Relaxed structures: BeCdGe2P4

In BeCdGe2P4, one Cd atom in 5 was replaced by Cu, Ag or Hg. All runs used one cell of 40 atoms, in which the atoms and the lattice relaxed.

BeCdGe2P4 (I-4), relaxed in r2SCAN+D3(BJ)-ATM+SOC:
{"group": "I-4", "cell": {"a": 5.42, "c": 10.697}, "sites": [["Be", "2a", 0, 0, 0], ["Cd", "2c", 0, 0.5, 0.25], ["Ge", "2b", 0, 0, 0.5], ["Ge", "2d", 0, 0.5, 0.75], ["P", "8g", 0.2245, 0.2534, 0.8854]]}

BeCdGe2P4 (I-4), relaxed in HSE06:
{"group": "I-4", "cell": {"a": 5.438, "c": 10.735}, "sites": [["Be", "2a", 0, 0, 0], ["Cd", "2c", 0, 0.5, 0.25], ["Ge", "2b", 0, 0, 0.5], ["Ge", "2d", 0, 0.5, 0.75], ["P", "8g", 0.2243, 0.2538, 0.8856]]}

BeCdGe2P4 (I-4), relaxed in HISS+SOC:
{"group": "I-4", "cell": {"a": 5.415, "c": 10.676}, "sites": [["Be", "2a", 0, 0, 0], ["Cd", "2c", 0, 0.5, 0.25], ["Ge", "2b", 0, 0, 0.5], ["Ge", "2d", 0, 0.5, 0.75], ["P", "8g", 0.2252, 0.2556, 0.8852]]}

Cu substituting for Cd in BeCdGe2P4 (I-4), 1 in 5, relaxed in r2SCAN:
{"group": "I-4", "cell": {"a": 12.073, "c": 10.7}, "sites": [["Be", "2c", 0, 0.5, 0.25], ["Be", "8g", 0.0985, 0.1967, 0.7543], ["Cd", "8g", 0.098, 0.6984, 0.4993], ["Cu", "2a", 0, 0, 0], ["Ge", "2b", 0, 0, 0.5], ["Ge", "2d", 0, 0.5, 0.75], ["Ge", "8g", 0.0981, 0.198, 0.2461], ["Ge", "8g", 0.1018, 0.7042, 0.0003], ["P", "8g", 0.0403, 0.8559, 0.6357], ["P", "8g", 0.0423, 0.3399, 0.8654], ["P", "8g", 0.0555, 0.8574, 0.1226], ["P", "8g", 0.0593, 0.3593, 0.3625], ["P", "8g", 0.2401, 0.254, 0.6376]]}

Cu substituting for Cd in BeCdGe2P4 (I-4), 1 in 5, relaxed in PBEsol:
{"group": "I-4", "cell": {"a": 12.005, "c": 10.668}, "sites": [["Be", "2c", 0, 0.5, 0.25], ["Be", "8g", 0.099, 0.1966, 0.7543], ["Cd", "8g", 0.0981, 0.6984, 0.4994], ["Cu", "2a", 0, 0, 0], ["Ge", "2b", 0, 0, 0.5], ["Ge", "2d", 0, 0.5, 0.75], ["Ge", "8g", 0.0977, 0.198, 0.2459], ["Ge", "8g", 0.1019, 0.7043, 0.0005], ["P", "8g", 0.0395, 0.8547, 0.636], ["P", "8g", 0.0434, 0.339, 0.8652], ["P", "8g", 0.0563, 0.8588, 0.1225], ["P", "8g", 0.0581, 0.36, 0.3624], ["P", "8g", 0.2394, 0.2528, 0.6378]]}

Cu substituting for Cd in BeCdGe2P4 (I-4), 1 in 5, relaxed in r2SCAN+D3(BJ)-ATM+SOC:
{"group": "I-4", "cell": {"a": 12.023, "c": 10.659}, "sites": [["Be", "2c", 0, 0.5, 0.25], ["Be", "8g", 0.0986, 0.1966, 0.7543], ["Cd", "8g", 0.098, 0.6984, 0.4993], ["Cu", "2a", 0, 0, 0], ["Ge", "2b", 0, 0, 0.5], ["Ge", "2d", 0, 0.5, 0.75], ["Ge", "8g", 0.098, 0.198, 0.246], ["Ge", "8g", 0.1019, 0.7042, 0.0004], ["P", "8g", 0.0402, 0.8557, 0.6358], ["P", "8g", 0.0424, 0.3397, 0.8653], ["P", "8g", 0.0556, 0.8575, 0.1226], ["P", "8g", 0.0592, 0.3594, 0.3623], ["P", "8g", 0.2399, 0.2538, 0.6378]]}

Cu substituting for Cd in BeCdGe2P4 (I-4), 1 in 5, relaxed in HSE06:
{"group": "I-4", "cell": {"a": 12.053, "c": 10.718}, "sites": [["Be", "2c", 0, 0.5, 0.25], ["Be", "8g", 0.0991, 0.1969, 0.7537], ["Cd", "8g", 0.0983, 0.6985, 0.4993], ["Cu", "2a", 0, 0, 0], ["Ge", "2b", 0, 0, 0.5], ["Ge", "2d", 0, 0.5, 0.75], ["Ge", "8g", 0.0977, 0.198, 0.2463], ["Ge", "8g", 0.1014, 0.7043, 0.0008], ["P", "8g", 0.0401, 0.8559, 0.636], ["P", "8g", 0.0423, 0.3396, 0.865], ["P", "8g", 0.056, 0.8566, 0.1243], ["P", "8g", 0.0591, 0.3595, 0.3625], ["P", "8g", 0.2402, 0.2546, 0.6376]]}

Ag substituting for Cd in BeCdGe2P4 (I-4), 1 in 5, relaxed in r2SCAN:
{"group": "I-4", "cell": {"a": 12.126, "c": 10.745}, "sites": [["Ag", "2a", 0, 0, 0], ["Be", "2c", 0, 0.5, 0.25], ["Be", "8g", 0.0996, 0.1986, 0.7509], ["Cd", "8g", 0.0994, 0.6992, 0.4998], ["Ge", "2b", 0, 0, 0.5], ["Ge", "2d", 0, 0.5, 0.75], ["Ge", "8g", 0.0988, 0.1993, 0.2488], ["Ge", "8g", 0.1002, 0.7022, 0.0003], ["P", "8g", 0.0405, 0.8562, 0.6352], ["P", "8g", 0.0432, 0.3401, 0.8646], ["P", "8g", 0.0576, 0.3595, 0.3642], ["P", "8g", 0.0584, 0.8484, 0.132], ["P", "8g", 0.2409, 0.2558, 0.636]]}

Ag substituting for Cd in BeCdGe2P4 (I-4), 1 in 5, relaxed in PBEsol:
{"group": "I-4", "cell": {"a": 12.053, "c": 10.715}, "sites": [["Ag", "2a", 0, 0, 0], ["Be", "2c", 0, 0.5, 0.25], ["Be", "8g", 0.0999, 0.1986, 0.7508], ["Cd", "8g", 0.0994, 0.6992, 0.4999], ["Ge", "2b", 0, 0, 0.5], ["Ge", "2d", 0, 0.5, 0.75], ["Ge", "8g", 0.0986, 0.1993, 0.2487], ["Ge", "8g", 0.1002, 0.7024, 0.0005], ["P", "8g", 0.0396, 0.855, 0.6355], ["P", "8g", 0.0444, 0.3392, 0.8644], ["P", "8g", 0.0564, 0.3604, 0.3641], ["P", "8g", 0.0591, 0.8501, 0.1319], ["P", "8g", 0.2402, 0.2547, 0.6362]]}

Ag substituting for Cd in BeCdGe2P4 (I-4), 1 in 5, relaxed in r2SCAN+D3(BJ)-ATM+SOC:
{"group": "I-4", "cell": {"a": 12.074, "c": 10.705}, "sites": [["Ag", "2a", 0, 0, 0], ["Be", "2c", 0, 0.5, 0.25], ["Be", "8g", 0.0997, 0.1986, 0.7509], ["Cd", "8g", 0.0994, 0.6992, 0.4998], ["Ge", "2b", 0, 0, 0.5], ["Ge", "2d", 0, 0.5, 0.75], ["Ge", "8g", 0.0988, 0.1993, 0.2488], ["Ge", "8g", 0.1002, 0.7023, 0.0003], ["P", "8g", 0.0403, 0.8561, 0.6353], ["P", "8g", 0.0434, 0.3399, 0.8645], ["P", "8g", 0.0575, 0.3597, 0.3641], ["P", "8g", 0.0585, 0.8486, 0.1321], ["P", "8g", 0.2408, 0.2557, 0.6361]]}

Hg substituting for Cd in BeCdGe2P4 (I-4), 1 in 5, relaxed in r2SCAN:
{"group": "I-4", "cell": {"a": 12.167, "c": 10.739}, "sites": [["Be", "2c", 0, 0.5, 0.25], ["Be", "8g", 0.0999, 0.2, 0.7501], ["Cd", "8g", 0.0998, 0.6999, 0.5], ["Ge", "2b", 0, 0, 0.5], ["Ge", "2d", 0, 0.5, 0.75], ["Ge", "8g", 0.0999, 0.1998, 0.2499], ["Ge", "8g", 0.1, 0.7001, 0.9999], ["Hg", "2a", 0, 0, 0], ["P", "8g", 0.0405, 0.8566, 0.6354], ["P", "8g", 0.0434, 0.3406, 0.8647], ["P", "8g", 0.0568, 0.3594, 0.3645], ["P", "8g", 0.0595, 0.8438, 0.135], ["P", "8g", 0.2408, 0.2565, 0.6354]]}

Hg substituting for Cd in BeCdGe2P4 (I-4), 1 in 5, relaxed in PBEsol:
{"group": "I-4", "cell": {"a": 12.098, "c": 10.706}, "sites": [["Be", "2c", 0, 0.5, 0.25], ["Be", "8g", 0.0999, 0.2001, 0.7501], ["Cd", "8g", 0.0998, 0.7, 0.5], ["Ge", "2b", 0, 0, 0.5], ["Ge", "2d", 0, 0.5, 0.75], ["Ge", "8g", 0.0999, 0.1999, 0.2499], ["Ge", "8g", 0.1, 0.7001, 0.9999], ["Hg", "2a", 0, 0, 0], ["P", "8g", 0.0397, 0.8554, 0.6356], ["P", "8g", 0.0446, 0.3398, 0.8644], ["P", "8g", 0.0555, 0.3602, 0.3643], ["P", "8g", 0.0604, 0.8449, 0.1353], ["P", "8g", 0.2399, 0.2553, 0.6356]]}

Hg substituting for Cd in BeCdGe2P4 (I-4), 1 in 5, relaxed in r2SCAN+D3(BJ)-ATM+SOC:
{"group": "I-4", "cell": {"a": 12.113, "c": 10.697}, "sites": [["Be", "2c", 0, 0.5, 0.25], ["Be", "8g", 0.0999, 0.2, 0.7502], ["Cd", "8g", 0.0997, 0.6999, 0.5], ["Ge", "2b", 0, 0, 0.5], ["Ge", "2d", 0, 0.5, 0.75], ["Ge", "8g", 0.0999, 0.1998, 0.2497], ["Ge", "8g", 0.1001, 0.7002, 0.9998], ["Hg", "2a", 0, 0, 0], ["P", "8g", 0.0403, 0.8564, 0.6355], ["P", "8g", 0.0435, 0.3404, 0.8646], ["P", "8g", 0.0568, 0.3596, 0.3643], ["P", "8g", 0.0596, 0.8444, 0.1347], ["P", "8g", 0.2406, 0.2562, 0.6356]]}

Hg substituting for Cd in BeCdGe2P4 (I-4), 1 in 5, relaxed in HSE06:
{"group": "I-4", "cell": {"a": 12.155, "c": 10.734}, "sites": [["Be", "2c", 0, 0.5, 0.25], ["Be", "8g", 0.0999, 0.2, 0.7502], ["Cd", "8g", 0.0998, 0.6999, 0.5], ["Ge", "2b", 0, 0, 0.5], ["Ge", "2d", 0, 0.5, 0.75], ["Ge", "8g", 0.0999, 0.1998, 0.2498], ["Ge", "8g", 0.1001, 0.7002, 0.9999], ["Hg", "2a", 0, 0, 0], ["P", "8g", 0.0404, 0.8567, 0.6356], ["P", "8g", 0.0433, 0.3405, 0.8644], ["P", "8g", 0.0569, 0.3595, 0.3642], ["P", "8g", 0.0596, 0.8439, 0.1351], ["P", "8g", 0.2406, 0.2565, 0.6356]]}

Hg substituting for Cd in BeCdGe2P4 (I-4), 1 in 5, relaxed in HISS+SOC:
{"group": "I-4", "cell": {"a": 12.099, "c": 10.674}, "sites": [["Be", "2c", 0, 0.5, 0.25], ["Be", "8g", 0.0999, 0.1999, 0.7503], ["Cd", "8g", 0.0997, 0.6999, 0.5], ["Ge", "2b", 0, 0, 0.5], ["Ge", "2d", 0, 0.5, 0.75], ["Ge", "8g", 0.0999, 0.1997, 0.2497], ["Ge", "8g", 0.1001, 0.7003, 0.9999], ["Hg", "2a", 0, 0, 0], ["P", "8g", 0.0411, 0.8571, 0.6352], ["P", "8g", 0.0428, 0.3412, 0.8649], ["P", "8g", 0.0575, 0.3588, 0.3645], ["P", "8g", 0.0588, 0.8439, 0.1342], ["P", "8g", 0.2413, 0.2569, 0.6353]]}
